Computed properties of SrMgC4 (Cmmm)

SrMgC4 was derived from MgC2 (P42/mnm) by replacing 50% of the Mg by Ca in an ordered pattern, then replacing Ca by Sr.

Our DFT code relaxed the cell in r2SCAN, with our DFT code's soft PAW datasets, plane waves to 500 eV, Gaussian smearing of 0.02 eV. That geometry also served for the hybrid HSE06 (VASP). A copy was also relaxed with PBEsol (our DFT code).

Computing times, on virtual CPUs of a shared AMD EPYC server
Method | k-points | One run
r2SCAN (our DFT code) | 6×6×5 | 20 s on 1 CPU
PBEsol (our DFT code) | 6×6×5 | 13 s on 1 CPU
SCAN (VASP) | 6×6×5 | not given
HSE12 (VASP) | 4×4×3 | not given
HSE06 (VASP) | 4×4×3 | not given
RPA@r2SCAN (VASP) | n/a | not given
HSE06+BSE (VASP) | 8×8×6 | not given
One run is the wall time to compute the 6-atom cell from scratch, at fixed geometry with those k-points, plus any analysis of its bands, orbitals and charges, which differs between methods. The time of a method with +BSE in its name includes its semilocal bands and screening, but not the run whose gap it borrows. The RPA's time for a cell covers about twenty starts of its program, on the primitive cell and several k-meshes, which count as one run.

A machine-learned potential finds that this structure, once disturbed, distorts and gains at least 99 meV per atom. The formation energy's elemental references include diamond-cubic C.

The crystal is orthorhombic (Cmmm). Its primitive cell in extended XYZ format, in Å:
6
Lattice="-0.3956 -4.3459 0 4.3459 0.3956 0 0 0 5.46" pbc="T T T"
C 1.533 -2.417 0
C 2.417 -1.533 0
C 0.441 -0.441 2.73
C 3.51 -3.51 2.73
Sr 0 0 0
Mg 1.975 -1.975 2.73

Property | Method and value
Band gap (eV) | r2SCAN gives 2.31, HSE06 gives 3.28, PBEsol gives 1.72
Formation energy (eV/atom) | r2SCAN gives 0.082, PBEsol gives 0.344
Volume per atom (Å³) | r2SCAN gives 17.04, PBEsol gives 16.64
Harmonic-mean electron mass (m_e) | r2SCAN gives 0.503, PBEsol gives 0.493
Harmonic-mean hole mass (m_e) | r2SCAN gives 1.36, PBEsol gives 1.27
Long-wavelength refractive index | r2SCAN gives 1.85, PBEsol gives 1.94

In r2SCAN the gap is indirect; the valence edge is mainly C p; the conduction edge is mainly C p and Sr d. MN12-L in the program VASP has no result, as it failed a test of convergence. Excitons were added by the Bethe-Salpeter equation (HSE06+BSE, in VASP), on r2SCAN bands moved rigidly to the gap of HSE06. In tests, such excitons' binding energies lay 10 to 90% above those of published calculations. The ions are held still. In a polar crystal their screening weakens the real binding, at times severalfold if it is well under 1 eV. The equation's k-mesh and limited bands can put its refractive index 5% off, or 10% near the absorption edge. HSE06's gap is often 1 to 3 eV too narrow in a wide-gap crystal, and about 1 eV in a thin film, which puts the excitons too low by as much, and an index up to 15% too high. In HSE06+BSE, the lowest direct exciton's binding energy is 0.59 eV, the lowest bright exciton's energy is 3.43 eV and the mean refractive index at 589 nm is 2.00. The binding energy counts from the smallest direct gap, and that exciton is bright. The cohesive energies that follow leave out zero-point motion and spin-orbit coupling. Auxiliary-field quantum Monte Carlo (AFQMC, in our DFT code with VASP) gives a cohesive energy of 5.45 ± 0.05 eV/atom at the r2SCAN geometry, while PBEsol gives 5.75, r2SCAN gives 5.50, Hartree-Fock gives 3.86 and the RPA on Hartree-Fock's orbitals gives 5.14.

At 0 K, r2SCAN finds it unstable, with imaginary vibration at the zone centre (down to 164i cm⁻¹). In r2SCAN it is unstable against its elements. The RPA's numerical error is about 5 meV per atom in a crystal with a clear gap and 15 in one without, or at times three times that, so it doesn't resolve smaller differences. In RPA@r2SCAN (VASP), at the r2SCAN geometry, this crystal's formation energy from the elements is 0.045 eV/atom.